Relaxed structures from a DFT study of Ag on Al's site in AlN (P63mc)

They can include metastable forms, forms that only their symmetry keeps from distorting, and reference structures, such as a clean host or a free molecule. Many lattices were held, and may come from another functional.

A supercell with the defect (1 Ag, 35 Al and 36 N atoms, charge -2), relaxed in r2SCAN:
72
Lattice="9.3154 0 0 4.6577 8.0673 0 0 0 9.952" pbc="T T T"
Al 4.657 4.483 0.004
Ag 9.315 1.793 0.16
N 3.105 1.792 1.914
N 6.209 1.792 1.914
N 4.657 4.483 1.907
N 7.764 4.484 1.914
N 10.866 4.484 1.914
N 6.211 7.172 1.914
N 9.315 7.172 1.904
N 12.418 7.172 1.914
N 9.315 1.794 2.376
Al 1.564 0.89 2.541
Al 4.657 0.897 2.484
Al 7.75 0.89 2.541
Al 3.098 3.583 2.487
Al 6.216 3.583 2.487
Al 9.315 3.601 2.541
Al 4.657 6.283 2.486
Al 7.763 6.276 2.484
Al 10.867 6.275 2.484
N 1.606 0.866 4.444
N 4.657 0.892 4.384
N 7.709 0.866 4.444
N 3.108 3.588 4.384
N 6.206 3.588 4.384
N 9.315 3.648 4.444
N 4.657 6.272 4.384
N 7.767 6.278 4.384
N 10.863 6.278 4.384
Al 9.315 1.793 4.874
Al 3.12 1.794 4.993
Al 6.194 1.794 4.993
Al 4.657 4.483 4.985
Al 7.754 4.496 4.993
Al 10.876 4.496 4.993
Al 6.217 7.158 4.993
Al 9.315 7.172 4.992
Al 12.413 7.158 4.993
N 9.315 1.793 6.816
N 3.126 1.81 6.864
N 6.188 1.81 6.864
N 4.657 4.483 6.881
N 7.737 4.493 6.864
N 10.893 4.493 6.864
N 6.206 7.145 6.864
N 12.424 7.145 6.864
N 9.315 7.172 6.896
Al 1.553 0.897 7.447
Al 7.761 0.897 7.447
Al 9.315 3.587 7.447
Al 4.657 0.906 7.505
Al 3.103 3.585 7.479
Al 6.211 3.585 7.479
Al 4.657 6.277 7.479
Al 7.754 6.271 7.505
Al 10.875 6.271 7.505
N 1.77 0.771 9.248
N 7.544 0.771 9.248
N 9.315 3.838 9.248
N 4.657 0.911 9.392
N 3.11 3.59 9.376
N 6.204 3.59 9.376
N 4.657 6.269 9.376
N 7.75 6.268 9.392
N 10.879 6.268 9.392
Al 9.315 7.172 9.944
Al 3.09 1.78 9.95
Al 6.224 1.78 9.95
Al 7.781 4.477 9.95
Al 10.848 4.477 9.95
Al 6.214 7.191 9.95
Al 12.415 7.191 9.95

A supercell with the defect (1 Ag, 95 Al and 96 N atoms, charge -2), relaxed in r2SCAN:
192
Lattice="12.4205 0 0 6.2102 10.7565 0 0 0 14.928" pbc="T T T"
Al 3.105 1.782 0.005
Al 6.21 1.798 0.015
Al 9.316 1.781 0.005
Al 4.654 4.479 0.008
Al 7.767 4.479 0.008
Al 10.877 4.488 0.005
Al 13.963 4.487 0.005
Al 6.21 7.176 0.008
Al 9.311 7.169 0.015
Al 12.42 7.161 0.001
Al 15.53 7.169 0.015
Al 7.772 9.865 0.005
Al 10.859 9.865 0.001
Al 13.982 9.865 0.001
Al 17.069 9.866 0.005
Ag 12.425 1.797 0.153
N 3.113 1.791 1.92
N 6.21 1.797 1.918
N 9.307 1.791 1.919
N 4.657 4.481 1.913
N 7.763 4.481 1.913
N 10.864 4.489 1.92
N 13.976 4.489 1.92
N 6.21 7.172 1.913
N 9.311 7.168 1.919
N 12.42 7.17 1.911
N 15.529 7.168 1.918
N 7.767 9.853 1.92
N 10.867 9.86 1.91
N 13.973 9.86 1.911
N 17.073 9.853 1.919
N 12.42 1.792 2.39
Al 1.568 0.887 2.539
Al 4.658 0.898 2.495
Al 7.763 0.898 2.495
Al 10.852 0.887 2.539
Al 3.096 3.58 2.496
Al 6.21 3.586 2.496
Al 9.325 3.58 2.496
Al 12.42 3.604 2.539
Al 4.659 6.274 2.496
Al 7.762 6.274 2.496
Al 10.866 6.274 2.495
Al 13.975 6.274 2.495
Al 6.21 8.974 2.496
Al 9.314 8.963 2.495
Al 12.42 8.964 2.487
Al 15.527 8.963 2.495
N 4.669 0.895 4.399
N 7.753 0.895 4.399
N 3.107 3.587 4.403
N 6.211 3.587 4.397
N 9.314 3.587 4.403
N 4.659 6.274 4.397
N 7.762 6.274 4.397
N 10.864 6.285 4.399
N 13.977 6.285 4.399
N 6.211 8.962 4.403
N 9.322 8.956 4.398
N 12.421 8.964 4.392
N 15.519 8.956 4.398
N 1.611 0.863 4.452
N 10.81 0.863 4.452
N 12.421 3.653 4.453
Al 12.42 1.793 4.843
Al 3.12 1.791 4.998
Al 6.21 1.793 4.983
Al 9.3 1.791 4.998
Al 4.658 4.482 4.982
Al 7.762 4.482 4.982
Al 10.862 4.496 4.998
Al 13.979 4.496 4.998
Al 6.21 7.171 4.982
Al 9.315 7.171 4.983
Al 12.42 7.172 4.98
Al 15.525 7.171 4.983
Al 7.772 9.848 4.998
Al 17.069 9.848 4.998
Al 10.869 9.859 4.98
Al 13.972 9.859 4.98
N 12.42 1.792 6.824
N 3.118 1.798 6.891
N 6.21 1.794 6.882
N 9.301 1.798 6.891
N 4.662 4.484 6.88
N 7.757 4.484 6.88
N 10.856 4.49 6.891
N 13.984 4.49 6.891
N 6.21 7.165 6.88
N 9.313 7.17 6.882
N 12.42 7.173 6.88
N 15.526 7.17 6.882
N 7.764 9.846 6.891
N 17.075 9.845 6.891
N 10.87 9.858 6.88
N 13.97 9.858 6.88
Al 1.542 0.903 7.435
Al 10.878 0.902 7.436
Al 12.421 3.573 7.436
Al 4.661 0.895 7.475
Al 7.76 0.895 7.475
Al 3.111 3.589 7.47
Al 6.21 3.586 7.474
Al 9.31 3.589 7.47
Al 4.658 6.275 7.473
Al 7.763 6.275 7.473
Al 10.868 6.278 7.475
Al 13.973 6.278 7.475
Al 6.21 8.957 7.47
Al 9.318 8.962 7.474
Al 12.42 8.964 7.477
Al 15.522 8.962 7.475
N 1.553 0.897 9.34
N 10.869 0.897 9.34
N 12.421 3.586 9.34
N 4.664 0.892 9.366
N 7.758 0.892 9.366
N 3.113 3.59 9.356
N 6.211 3.586 9.37
N 9.308 3.59 9.356
N 4.658 6.275 9.369
N 7.763 6.275 9.369
N 10.87 6.282 9.365
N 13.972 6.282 9.365
N 6.211 8.956 9.356
N 9.323 8.962 9.365
N 12.421 8.964 9.375
N 15.519 8.962 9.365
Al 3.104 1.794 9.943
Al 9.317 1.794 9.943
Al 12.42 1.793 9.949
Al 10.867 4.48 9.943
Al 13.973 4.48 9.943
Al 7.761 9.861 9.943
Al 17.08 9.861 9.943
Al 6.21 1.791 9.968
Al 4.656 4.481 9.966
Al 7.764 4.481 9.966
Al 6.21 7.172 9.966
Al 9.317 7.172 9.968
Al 12.42 7.169 9.971
Al 15.524 7.172 9.968
Al 10.867 9.861 9.971
Al 13.974 9.861 9.971
N 3.117 1.803 11.821
N 9.303 1.803 11.821
N 12.42 1.792 11.833
N 10.852 4.486 11.82
N 13.988 4.486 11.821
N 7.759 9.843 11.82
N 17.081 9.844 11.821
N 6.21 1.793 11.858
N 4.66 4.483 11.859
N 7.759 4.483 11.859
N 6.21 7.167 11.859
N 9.314 7.17 11.858
N 12.42 7.168 11.866
N 15.526 7.17 11.858
N 10.866 9.861 11.866
N 13.974 9.861 11.866
Al 1.562 0.891 12.446
Al 10.859 0.891 12.447
Al 3.098 3.581 12.444
Al 9.323 3.581 12.444
Al 12.42 3.596 12.446
Al 6.21 8.972 12.444
Al 4.648 0.904 12.463
Al 7.772 0.904 12.463
Al 6.21 3.584 12.454
Al 4.656 6.275 12.454
Al 7.764 6.275 12.454
Al 10.866 6.262 12.463
Al 13.975 6.262 12.463
Al 9.304 8.968 12.462
Al 12.42 8.964 12.463
Al 15.537 8.968 12.462
N 1.794 0.756 14.24
N 10.63 0.759 14.241
N 12.42 3.866 14.24
N 3.113 3.59 14.345
N 9.308 3.59 14.345
N 6.211 8.955 14.344
N 4.692 0.905 14.356
N 7.73 0.905 14.356
N 6.211 3.592 14.353
N 4.664 6.272 14.353
N 7.758 6.272 14.353
N 10.844 6.3 14.356
N 13.998 6.3 14.356
N 9.326 8.931 14.355
N 15.517 8.931 14.356
N 12.421 8.964 14.356

A supercell with the defect (1 Ag, 35 Al and 36 N atoms, charge -2), relaxed in HSE06 with r2SCAN's correction to the forces for the k-mesh:
72
Lattice="9.3133 0 0 4.6567 8.0656 0 0 0 9.9491" pbc="T T T"
Al 4.657 4.481 0.004
Ag 9.313 1.792 0.148
N 3.102 1.788 1.914
N 6.206 1.789 1.914
N 4.654 4.479 1.906
N 7.76 4.48 1.914
N 10.862 4.48 1.914
N 6.208 7.168 1.914
N 9.311 7.167 1.904
N 12.414 7.168 1.914
N 9.311 1.79 2.363
Al 1.563 0.89 2.539
Al 4.657 0.896 2.483
Al 7.75 0.89 2.539
Al 3.098 3.581 2.485
Al 6.215 3.581 2.485
Al 9.313 3.597 2.539
Al 4.656 6.281 2.485
Al 7.761 6.273 2.483
Al 10.865 6.273 2.483
N 1.607 0.869 4.442
N 4.659 0.893 4.383
N 7.712 0.868 4.442
N 3.11 3.589 4.383
N 6.208 3.589 4.383
N 9.316 3.647 4.442
N 4.659 6.272 4.383
N 7.768 6.278 4.383
N 10.864 6.278 4.383
Al 9.314 1.793 4.877
Al 3.12 1.794 4.991
Al 6.194 1.793 4.991
Al 4.657 4.481 4.983
Al 7.753 4.494 4.991
Al 10.874 4.494 4.991
Al 6.216 7.156 4.991
Al 9.314 7.17 4.991
Al 12.411 7.156 4.991
N 9.311 1.79 6.815
N 3.124 1.807 6.863
N 6.185 1.807 6.862
N 4.654 4.479 6.879
N 7.733 4.489 6.863
N 10.888 4.489 6.862
N 6.203 7.14 6.863
N 12.419 7.14 6.862
N 9.311 7.167 6.894
Al 1.553 0.895 7.446
Al 7.76 0.895 7.446
Al 9.313 3.586 7.446
Al 4.656 0.905 7.503
Al 3.103 3.584 7.477
Al 6.21 3.584 7.477
Al 4.657 6.275 7.477
Al 7.753 6.269 7.503
Al 10.873 6.269 7.503
N 1.773 0.773 9.247
N 7.545 0.772 9.247
N 9.316 3.839 9.247
N 4.659 0.912 9.39
N 3.113 3.59 9.373
N 6.206 3.59 9.373
N 4.659 6.269 9.373
N 7.752 6.269 9.39
N 10.88 6.268 9.39
Al 3.091 1.779 9.947
Al 6.223 1.779 9.947
Al 7.78 4.476 9.947
Al 10.847 4.476 9.947
Al 6.214 7.189 9.947
Al 9.313 7.17 9.941
Al 12.413 7.189 9.947

A supercell with the defect (1 Ag, 35 Al and 36 N atoms, charge -2), relaxed in PBEsol with r2SCAN's correction to the forces for the k-mesh:
72
Lattice="9.3391 0 0 4.6695 8.0879 0 0 0 9.9644" pbc="T T T"
Al 4.67 4.494 0.004
Ag 9.341 1.798 0.163
N 3.112 1.794 1.917
N 6.222 1.794 1.917
N 4.667 4.491 1.911
N 7.78 4.493 1.917
N 10.893 4.493 1.917
N 6.225 7.186 1.917
N 9.336 7.187 1.907
N 12.447 7.186 1.917
N 9.336 1.795 2.369
Al 1.57 0.891 2.536
Al 4.669 0.898 2.486
Al 7.769 0.89 2.536
Al 3.107 3.591 2.489
Al 6.232 3.591 2.489
Al 9.339 3.61 2.536
Al 4.669 6.297 2.489
Al 7.783 6.291 2.486
Al 10.895 6.29 2.486
N 1.612 0.871 4.446
N 4.672 0.896 4.39
N 7.732 0.871 4.445
N 3.119 3.599 4.391
N 6.225 3.599 4.391
N 9.342 3.658 4.446
N 4.672 6.289 4.391
N 7.79 6.296 4.39
N 10.893 6.296 4.39
Al 9.339 1.798 4.873
Al 3.129 1.799 4.997
Al 6.211 1.798 4.997
Al 4.67 4.494 4.991
Al 7.774 4.506 4.997
Al 10.904 4.507 4.997
Al 6.233 7.176 4.997
Al 9.339 7.19 4.999
Al 12.445 7.176 4.997
N 9.336 1.795 6.815
N 3.131 1.811 6.875
N 6.203 1.811 6.875
N 4.667 4.491 6.891
N 7.756 4.501 6.875
N 10.917 4.501 6.875
N 6.22 7.161 6.875
N 9.336 7.187 6.907
N 12.453 7.161 6.875
Al 1.553 0.9 7.454
Al 4.669 0.907 7.515
Al 7.785 0.9 7.454
Al 3.111 3.594 7.488
Al 6.227 3.593 7.488
Al 9.339 3.591 7.454
Al 4.669 6.292 7.488
Al 7.775 6.286 7.515
Al 10.903 6.286 7.515
N 1.765 0.782 9.264
N 7.582 0.783 9.265
N 9.341 3.834 9.264
N 4.673 0.916 9.407
N 3.122 3.601 9.389
N 6.222 3.601 9.389
N 4.672 6.285 9.389
N 7.773 6.286 9.407
N 10.911 6.285 9.407
Al 3.096 1.787 9.963
Al 6.244 1.787 9.963
Al 7.801 4.484 9.963
Al 10.877 4.484 9.963
Al 6.227 7.21 9.963
Al 9.339 7.189 9.956
Al 12.452 7.21 9.963
